Crystal record: Li2RhPtGa4 (R-3m)

The starting structure is that of LiRhGa2 (Fm-3m), with half of the Rh replaced by Pt in one ordered arrangement.

Method
The geometry is from PBE (420 eV cutoff) under symmetry constraints. Values from the machine-learned potential PET-MAD-S 1.6 and r2SCAN follow a separate relaxation.

Computing times, on virtual CPUs of a shared Intel Xeon (Granite Rapids) server
Method | k-points | One run
PBE | 10×10×10 | 61 s on 2 CPUs
r2SCAN | 10×10×10 | 88 s on 2 CPUs
PET-MAD-S 1.6 | n/a | under 1 s on 1 CPU
One run is the wall time to compute the 8-atom cell from scratch, at fixed geometry with those k-points, plus any analysis of its bands, orbitals and charges, which differs between methods.

The density of states is a broadened average over interpolated bands, and can be 20% or more from the value at the Fermi level itself.

Structure
The crystal is trigonal (R-3m). Its primitive cell in JSON:
{"lattice_angstrom": [[-4.3338, 0.0, 0.0], [-2.1669, 3.7532, 0.0], [2.1669, -1.2511, -7.1022]], "species": ["Li", "Li", "Ga", "Ga", "Ga", "Ga", "Rh", "Pt"], "fractional": [[0.2493, 0.2493, 0.7478], [0.7507, 0.7507, 0.2522], [0.6271, 0.6271, 0.8814], [0.8773, 0.8773, 0.6318], [0.1227, 0.1227, 0.3682], [0.3729, 0.3729, 0.1186], [0.0, 0.0, 0.0], [0.5, 0.5, 0.5]]}

Properties
Property | Method and value
Formation energy (eV/atom) | PBE gives −0.582, PET-MAD-S 1.6 gives −0.628, r2SCAN gives −0.614
Volume per atom (Å³) | PBE gives 14.44, PET-MAD-S 1.6 gives 13.93, r2SCAN gives 13.88
Bulk modulus (GPa) | PET-MAD-S 1.6 gives 99
Density of states at E_F (states/eV per atom) | PBE gives 0.33, r2SCAN gives 0.32

It has no band gap in PBE.

Stability
At 0 K, PET-MAD-S 1.6 finds no imaginary vibration in a supercell of 32 atoms.